GaB6As5Sb2 (R3m)

This crystal was modelled from GaAl6As5Sb2 (R3m; itself made from AlAs by substitution) by replacing Al by B.

The geometry is from PBEsol (VASP, 520 eV cutoff) under symmetry constraints. Single-point runs followed with r2SCAN (VASP). Values from the machine-learned potential PET-MAD-S 1.6 follow a separate relaxation.

Computing times, on virtual CPUs of a shared server
Method | k-points | One run
PBEsol (VASP) | 9×9×9 | 2.4 min on 6 CPUs
r2SCAN (VASP) | 9×9×9 | 14 min on 8 CPUs
PET-MAD-S 1.6 | n/a | under 1 s on 1 CPU
One run is the wall time to compute the 14-atom cell from scratch, at fixed geometry with those k-points, plus any analysis of its bands, orbitals and charges, which differs between methods.

The density of states is a broadened average over interpolated bands, and can be 20% or more from the value at the Fermi level itself.

Trigonal, R3m (No. 160, hexagonal axes), with a = 3.553 Å, c = 61.611 Å
B 3a (0, 0, 0.9999), 3a (0, 0, 0.7107), 3a (0, 0, 0.4214), 3a (0, 0, 0.8615), 3a (0, 0, 0.5722), 3a (0, 0, 0.2890)
Ga 3a (0, 0, 0.1438)
As 3a (0, 0, 0.6771), 3a (0, 0, 0.3880), 3a (0, 0, 0.8280), 3a (0, 0, 0.5388), 3a (0, 0, 0.9662)
Sb 3a (0, 0, 0.1014), 3a (0, 0, 0.2521)

Band gap (eV): PBEsol gives 0.00, r2SCAN gives 0.12
Formation energy (eV/atom): PBEsol gives 0.157, PET-MAD-S 1.6 gives 0.068
Volume per atom (Å³): PBEsol gives 16.03, PET-MAD-S 1.6 gives 16.16
Bulk modulus (GPa): PET-MAD-S 1.6 gives 110
Density of states within 0.4 eV of E_F (states/eV per atom): PBEsol gives 0.05

It has no band gap in PBEsol.

At 0 K, PET-MAD-S 1.6 finds no imaginary vibration in a supercell of 56 atoms. In PBEsol it is unstable against its elements.